Computed properties of GeNb2SiSb2 (P-4m2)

The starting structure is a calculated one from the Open Quantum Materials Database.

How was it computed?
The geometry is from r2SCAN (our DFT code, 500 eV cutoff) under symmetry constraints. Values from the hybrid HSE06 (our DFT code) follow a separate relaxation.

Computing times, on virtual CPUs of a shared AMD EPYC server
Method | k-points | One run
r2SCAN (our DFT code) | 10×10×5 | 66 s on 1 CPU
r2SCAN+D3(BJ) (our DFT code) | 10×10×5 | 43 s on 1 CPU
mBEEF (VASP) | 10×10×5 | not given
HSE06 (our DFT code) | 8×8×4 | 79 s on 4 CPUs
PBEsol+DMFT (w2dynamics) | 12×12×6 | not given
One run is the wall time to compute the 6-atom cell from scratch, at fixed geometry with those k-points, plus any analysis of its bands, orbitals and charges, which differs between methods. DMFT's k-points and times are for primitive cells, which can have fewer atoms, and one run covers its bands and all the iterations of its loop.

The plasma energy is the unscreened one, from the bands' slopes on the Fermi surface, which was sampled on a fine grid of its own, and not on the k-mesh. It is not the plasmon's energy, which is shifted by transitions between bands. Among metals that have been measured, Drude fits to optical data mostly come within 10% of such values for simple and noble metals. They are up to about 40% lower for transition metals and their compounds, and lower still for strongly correlated ones. The mean over directions is a root mean square. The resistivity is only the part that phonons cause in a perfect, ordered crystal, by the Boltzmann equation with harmonic phonons and no thermal expansion. In tests, half of 74 compounds measured 1.1 to 2 times r2SCAN's value, or 1.2 to 2.1 times PBEsol's, in part from their defects. A quarter measured more, carbides often several times as much, and a few about a third less than was computed. The mean over directions is the inverse of the mean conductivity, and is near a polycrystal's value. HSE06 tends to make a metal's bands too wide and its moments too large, so a GGA is often nearer to measurement.

What does the calculation predict?
Property | Method and value
Formation energy (eV/atom) | r2SCAN gives −0.410, HSE06 gives −0.491
Volume per atom (Å³) | r2SCAN gives 18.69, HSE06 gives 18.37
Resistivity from phonons at 300 K (mean over directions), in μΩ cm | r2SCAN gives 23.8
Drude plasma energy (mean over directions), in eV | r2SCAN gives 2.30

It has no band gap in r2SCAN, and the states at the Fermi level are mainly Nb d. It has none in HSE06 either. Dynamical mean-field theory (PBEsol+DMFT in w2dynamics; U = 3 eV and J = 0.48 eV on Nb d; a static U of 2 eV on Sb p) describes the paramagnet at 600 K. Such results depend on U and J, and some true Mott insulators stay metals. The paramagnet is a Fermi liquid. It has a mass enhancement of 1.1 and no large unscreened d moment.

What is known of its stability?
At 0 K, r2SCAN finds no imaginary vibration in a supercell of 192 atoms.

Where are the atoms?
The crystal is tetragonal (P-4m2). Its primitive cell in POSCAR format:
GeNb2SiSb2
1.0
3.6915 0 0
0 3.6915 0
0 0 8.2284
Si Ge Nb Sb
1 1 2 2
Direct
0.5 0.5 0
0 0 0
0 0.5 0.2422
0.5 0 0.7578
0 0.5 0.6146
0.5 0 0.3854